Relaxed structures: SrCo2GeP

In SrCo2GeP, every Sr atom was replaced by Ca, Ba or La. Each began in the structure of SrCo2GeP, and the atoms and the lattice relaxed within its symmetry.

SrCo2GeP (I4mm), relaxed in r2SCAN+rVV10:
{"group": "I4mm", "cell": {"a": 3.766, "c": 11.902}, "sites": [["Co", "4b", 0, 0.5, 0.2655], ["Ge", "2a", 0, 0, 0.6525], ["P", "2a", 0, 0, 0.3561], ["Sr", "2a", 0, 0, 0.9999]]}

CaCo2GeP (I4mm), relaxed in PBEsol:
{"group": "I4mm", "cell": {"a": 3.816, "c": 9.976}, "sites": [["Ca", "2a", 0, 0, 0.0027], ["Co", "4b", 0, 0.5, 0.2653], ["Ge", "2a", 0, 0, 0.6329], ["P", "2a", 0, 0, 0.3733]]}

CaCo2GeP (I4mm), relaxed in r2SCAN+rVV10:
{"group": "I4mm", "cell": {"a": 3.815, "c": 10.069}, "sites": [["Ca", "2a", 0, 0, 0.0026], ["Co", "4b", 0, 0.5, 0.2649], ["Ge", "2a", 0, 0, 0.634], ["P", "2a", 0, 0, 0.373]]}

BaCo2GeP (I4mm), relaxed in PBEsol:
{"group": "I4mm", "cell": {"a": 3.755, "c": 12.76}, "sites": [["Ba", "2a", 0, 0, 0.9992], ["Co", "4b", 0, 0.5, 0.2657], ["Ge", "2a", 0, 0, 0.659], ["P", "2a", 0, 0, 0.3499]]}

BaCo2GeP (I4mm), relaxed in r2SCAN+rVV10:
{"group": "I4mm", "cell": {"a": 3.77, "c": 12.896}, "sites": [["Ba", "2a", 0, 0, 0], ["Co", "4b", 0, 0.5, 0.2652], ["Ge", "2a", 0, 0, 0.6608], ["P", "2a", 0, 0, 0.3482]]}

LaCo2GeP (I4mm), spin-polarized, relaxed in PBEsol:
{"group": "I4mm", "cell": {"a": 3.964, "c": 10.005}, "sites": [["Co", "4b", 0, 0.5, 0.265], ["Ge", "2a", 0, 0, 0.6412], ["La", "2a", 0, 0, 0.0032], ["P", "2a", 0, 0, 0.3651]]}

LaCo2GeP (I4mm), spin-polarized, relaxed in r2SCAN+rVV10:
{"group": "I4mm", "cell": {"a": 4.022, "c": 9.963}, "sites": [["Co", "4b", 0, 0.5, 0.2646], ["Ge", "2a", 0, 0, 0.6442], ["La", "2a", 0, 0, 0.0041], ["P", "2a", 0, 0, 0.3619]]}

CaCo2GeP (I4mm), held on the lattice of SrCo2GeP, relaxed in r2SCAN:
{"group": "I4mm", "cell": {"a": 3.773, "c": 12.035}, "sites": [["Ca", "2a", 0, 0, 0.9947], ["Co", "4b", 0, 0.5, 0.2673], ["Ge", "2a", 0, 0, 0.6515], ["P", "2a", 0, 0, 0.3586]]}

CaCo2GeP (I4mm), held on the lattice of SrCo2GeP, relaxed in PBEsol:
{"group": "I4mm", "cell": {"a": 3.768, "c": 11.655}, "sites": [["Ca", "2a", 0, 0, 0.9953], ["Co", "4b", 0, 0.5, 0.2674], ["Ge", "2a", 0, 0, 0.6476], ["P", "2a", 0, 0, 0.3618]]}

CaCo2GeP (I4mm), held on the lattice of SrCo2GeP, relaxed in r2SCAN+rVV10:
{"group": "I4mm", "cell": {"a": 3.766, "c": 11.903}, "sites": [["Ca", "2a", 0, 0, 0.9956], ["Co", "4b", 0, 0.5, 0.267], ["Ge", "2a", 0, 0, 0.6502], ["P", "2a", 0, 0, 0.3596]]}
